Relaxed structures: RbKBrI

In RbKBrI, one Br atom in 7 was replaced by S, Se or Te. All runs used one cell of 28 atoms, in which the atoms and the lattice relaxed.

S substituting for Br in RbKBrI (R3m), 1 in 7, spin-polarized, relaxed in LDA (VASP):
{"group": "R3", "cell": {"a": 12.635, "c": 23.197}, "sites": [["Br", "9b", 0.0468, 0.8107, 0.2698], ["Br", "9b", 0.1442, 0.4303, 0.6032], ["I", "3a", 0, 0, 0.1118], ["I", "9b", 0.0464, 0.8091, 0.7777], ["I", "9b", 0.141, 0.4302, 0.1121], ["K", "3a", 0, 0, 0.8631], ["K", "9b", 0.0462, 0.8086, 0.5317], ["K", "9b", 0.1426, 0.4276, 0.8633], ["Rb", "3a", 0, 0, 0.3515], ["Rb", "9b", 0.0487, 0.8097, 0.0181], ["Rb", "9b", 0.1447, 0.4316, 0.3485], ["S", "3a", 0, 0, 0.6003]]}

Se substituting for Br in RbKBrI (R3m), 1 in 7, spin-polarized, relaxed in LDA (VASP):
{"group": "R3", "cell": {"a": 12.673, "c": 23.229}, "sites": [["Br", "9b", 0.046, 0.2352, 0.4918], ["Br", "9b", 0.1434, 0.7111, 0.8255], ["I", "3a", 0, 0, 0.3165], ["I", "9b", 0.0456, 0.2354, 0.9823], ["I", "9b", 0.1459, 0.7161, 0.3183], ["K", "3a", 0, 0, 0.5654], ["K", "9b", 0.0467, 0.2385, 0.2318], ["K", "9b", 0.137, 0.7153, 0.5647], ["Rb", "3a", 0, 0, 0.0768], ["Rb", "9b", 0.0491, 0.2406, 0.746], ["Rb", "9b", 0.1428, 0.7147, 0.0767], ["Se", "3a", 0, 0, 0.8301]]}

Te substituting for Br in RbKBrI (R3m), 1 in 7, spin-polarized, relaxed in LDA (VASP):
{"group": "R3", "cell": {"a": 12.743, "c": 23.28}, "sites": [["Br", "9b", 0.0407, 0.8091, 0.8411], ["Br", "9b", 0.1436, 0.434, 0.1752], ["I", "3a", 0, 0, 0.6835], ["I", "9b", 0.0541, 0.8184, 0.3469], ["I", "9b", 0.1489, 0.4327, 0.6859], ["K", "3a", 0, 0, 0.4345], ["K", "9b", 0.0529, 0.7958, 0.1006], ["K", "9b", 0.1402, 0.4292, 0.4346], ["Rb", "3a", 0, 0, 0.9235], ["Rb", "9b", 0.0461, 0.8086, 0.5904], ["Rb", "9b", 0.136, 0.4156, 0.922], ["Te", "3a", 0, 0, 0.1685]]}
